Relaxed structures: Mn6ZnSn

Hydrostatic pressure was applied to Mn6ZnSn. The atoms and the lattice relaxed at each pressure.

Mn6ZnSn (Pm), spin-polarized, relaxed in r2SCAN:
{"group": "Pm", "cell": {"a": 5.598, "b": 4.48, "c": 5.689, "beta": 118.14}, "sites": [["Mn", "1a", 0.4946, 0, 0.464], ["Mn", "1a", 0.521, 0, 0.9961], ["Mn", "1a", 0.9835, 0, 0.4924], ["Mn", "1b", 0.3222, 0.5, 0.1699], ["Mn", "1b", 0.829, 0.5, 0.1814], ["Mn", "1b", 0.8461, 0.5, 0.6903], ["Sn", "1b", 0.3323, 0.5, 0.67], ["Zn", "1a", 0.0048, 0, 0.0026]]}

Mn6ZnSn (Pm), at 2 GPa, spin-polarized, relaxed in PBEsol:
{"group": "Pm", "cell": {"a": 5.237, "b": 4.167, "c": 5.278, "beta": 119.74}, "sites": [["Mn", "1a", 0.5065, 0, 0.4605], ["Mn", "1a", 0.5174, 0, 0.0267], ["Mn", "1a", 0.9776, 0, 0.4985], ["Mn", "1b", 0.326, 0.5, 0.1652], ["Mn", "1b", 0.8256, 0.5, 0.1801], ["Mn", "1b", 0.844, 0.5, 0.6677], ["Sn", "1b", 0.3453, 0.5, 0.6704], ["Zn", "1a", 0.991, 0, 0.9975]]}

Mn6ZnSn (Pm), at 2 GPa, spin-polarized, relaxed in r2SCAN:
{"group": "Pm", "cell": {"a": 5.548, "b": 4.445, "c": 5.64, "beta": 118.06}, "sites": [["Mn", "1a", 0.494, 0, 0.463], ["Mn", "1a", 0.5217, 0, 0.9954], ["Mn", "1a", 0.9831, 0, 0.4928], ["Mn", "1b", 0.3224, 0.5, 0.17], ["Mn", "1b", 0.8293, 0.5, 0.1826], ["Mn", "1b", 0.8454, 0.5, 0.6904], ["Sn", "1b", 0.3322, 0.5, 0.6701], ["Zn", "1a", 0.0052, 0, 0.0024]]}

Mn6ZnSn (Pm), at 4 GPa, spin-polarized, relaxed in PBEsol:
{"group": "Pm", "cell": {"a": 5.209, "b": 4.151, "c": 5.252, "beta": 119.72}, "sites": [["Mn", "1a", 0.5104, 0, 0.0269], ["Mn", "1a", 0.52, 0, 0.498], ["Mn", "1a", 0.9553, 0, 0.4621], ["Mn", "1b", 0.3537, 0.5, 0.1803], ["Mn", "1b", 0.8232, 0.5, 0.6672], ["Mn", "1b", 0.8393, 0.5, 0.1643], ["Sn", "1b", 0.325, 0.5, 0.6707], ["Zn", "1a", 0.0065, 0, 0.9972]]}

Mn6ZnSn (Pm), at 8 GPa, spin-polarized, relaxed in PBEsol:
{"group": "Pm", "cell": {"a": 5.159, "b": 4.122, "c": 5.204, "beta": 119.67}, "sites": [["Mn", "1a", 0.5129, 0, 0.0272], ["Mn", "1a", 0.5181, 0, 0.4974], ["Mn", "1a", 0.9575, 0, 0.4644], ["Mn", "1b", 0.3521, 0.5, 0.1808], ["Mn", "1b", 0.8222, 0.5, 0.667], ["Mn", "1b", 0.8395, 0.5, 0.1621], ["Sn", "1b", 0.3241, 0.5, 0.6712], ["Zn", "1a", 0.0069, 0, 0.9966]]}

Mn6ZnSn (Pm), at 8 GPa, spin-polarized, relaxed in r2SCAN:
{"group": "Pm", "cell": {"a": 5.442, "b": 4.369, "c": 5.507, "beta": 118.32}, "sites": [["Mn", "1a", 0.494, 0, 0.464], ["Mn", "1a", 0.5222, 0, 0.9979], ["Mn", "1a", 0.9837, 0, 0.4953], ["Mn", "1b", 0.3233, 0.5, 0.1701], ["Mn", "1b", 0.8296, 0.5, 0.1811], ["Mn", "1b", 0.8436, 0.5, 0.6867], ["Sn", "1b", 0.3329, 0.5, 0.6707], ["Zn", "1a", 0.0041, 0, 0.0009]]}
